Relaxed structures: Y2CO

Films of Y2CO with (10-10) faces were cut to different thicknesses. Each has the bulk's composition, and bare surfaces. Indices refer to the conventional cell of the ordered crystal (R-3m). On the cubic axes of the simpler crystal in which C and O aren't told apart, (10-10) is of the type {211}. The in-plane lattice was held at the bulk's, and all atoms relaxed.

The (10-10) surface of Y2CO (R-3m), 4.0 Å film, relaxed in PBEsol:
16
Lattice="3.4891 0 0 0 16.9445 0 0 0 16.0213" pbc="T T F"
Y 1.745 7.362 5.749
O 0 6.232 6.553
Y 0 10.693 6.67
O 1.745 12.045 6.905
C 1.745 8.95 7.235
Y 1.745 14.235 7.38
Y 1.745 4.785 7.764
C 1.745 2.546 8.006
C 0 3.102 8.016
Y 0 0.863 8.257
Y 0 8.358 8.641
C 0 13.643 8.786
O 0 10.548 9.116
Y 1.745 11.9 9.351
O 1.745 16.361 9.469
Y 0 15.231 10.272

The (10-10) surface of Y2CO (R-3m), 4.0 Å film, relaxed in r2SCAN:
16
Lattice="3.5232 0 0 0 17.1095 0 0 0 16.0213" pbc="T T F"
Y 1.762 7.422 5.767
O 0 6.269 6.527
Y 0 10.777 6.664
O 1.762 12.127 6.886
C 1.762 9.012 7.277
Y 1.762 14.34 7.323
Y 1.762 4.81 7.778
C 1.762 2.569 8.002
C 0 3.134 8.019
Y 0 0.893 8.243
Y 0 8.472 8.698
C 0 13.8 8.744
O 0 10.686 9.135
Y 1.762 12.035 9.358
O 1.762 16.543 9.494
Y 0 15.391 10.254

The (10-10) surface of Y2CO (R-3m), 5.0 Å film, relaxed in PBEsol:
20
Lattice="3.4891 0 0 0 16.9445 0 0 0 17.0284" pbc="T T F"
O 1.745 10.621 6.089
Y 1.745 15.895 6.683
Y 0 9.553 6.871
C 0 14.406 6.981
Y 1.745 12.636 7.061
C 1.745 3.799 7.494
Y 1.745 6.05 7.475
Y 0 2.415 7.608
O 0 11.219 8.207
O 1.745 0 8.514
C 1.745 8.472 8.514
O 0 5.725 8.822
Y 0 14.529 9.421
C 1.745 13.145 9.534
Y 1.745 10.894 9.553
C 0 2.539 10.047
Y 1.745 4.308 9.967
Y 0 7.392 10.158
Y 1.745 1.049 10.346
O 1.745 6.324 10.939

The (10-10) surface of Y2CO (R-3m), 5.0 Å film, relaxed in r2SCAN:
20
Lattice="3.5232 0 0 0 17.1095 0 0 0 17.0284" pbc="T T F"
O 1.762 10.741 6.086
Y 1.762 16.043 6.674
Y 0 9.668 6.86
Y 1.762 12.774 7.047
C 0 14.547 6.958
C 1.762 3.827 7.464
Y 1.762 6.077 7.465
Y 0 2.456 7.596
O 0 11.328 8.218
O 1.762 0 8.514
C 1.762 8.555 8.514
O 0 5.782 8.81
Y 0 14.654 9.432
Y 1.762 11.033 9.563
C 1.762 13.283 9.564
Y 1.762 4.335 9.982
C 0 2.563 10.071
Y 0 7.441 10.169
Y 1.762 1.066 10.354
O 1.762 6.369 10.943

The (10-10) surface of Y2CO (R-3m), 6.0 Å film, relaxed in PBEsol:
24
Lattice="3.4891 0 0 0 16.9445 0 0 0 18.0356" pbc="T T F"
Y 1.745 6.746 6.653
O 1.745 11.147 6.697
Y 1.745 15.86 6.917
C 1.745 2.294 7.085
Y 0 9.976 7.119
O 0 5.736 7.566
C 0 14.595 7.55
Y 0 1.336 8.018
Y 1.745 12.833 8.121
C 1.745 8.353 8.166
Y 1.745 4.064 8.546
O 0 11.446 8.995
O 1.745 16.795 9.041
Y 0 7.233 9.49
C 0 2.943 9.869
Y 0 15.408 9.915
Y 1.745 9.961 10.018
O 1.745 5.56 10.47
C 1.745 13.646 10.485
Y 1.745 1.32 10.916
C 0 9.002 10.95
Y 0 12.381 11.118
O 0 0.149 11.338
Y 0 4.551 11.382

The (10-10) surface of Y2CO (R-3m), 6.0 Å film, relaxed in r2SCAN:
24
Lattice="3.5232 0 0 0 17.1095 0 0 0 18.0356" pbc="T T F"
Y 1.762 6.798 6.645
O 1.762 11.259 6.679
Y 1.762 16.016 6.907
C 1.762 2.271 7.086
Y 0 10.09 7.083
C 0 14.749 7.529
O 0 5.783 7.573
Y 0 1.349 8.033
C 1.762 8.429 8.138
Y 1.762 12.968 8.102
Y 1.762 4.079 8.541
O 0 11.569 8.972
O 1.762 16.947 9.063
Y 0 7.327 9.494
C 0 2.978 9.898
Y 0 15.548 9.934
Y 1.762 10.057 10.002
O 1.762 5.624 10.462
C 1.762 13.767 10.506
C 0 9.135 10.949
Y 1.762 1.316 10.953
Y 0 12.5 11.128
O 0 0.147 11.356
Y 0 4.609 11.39
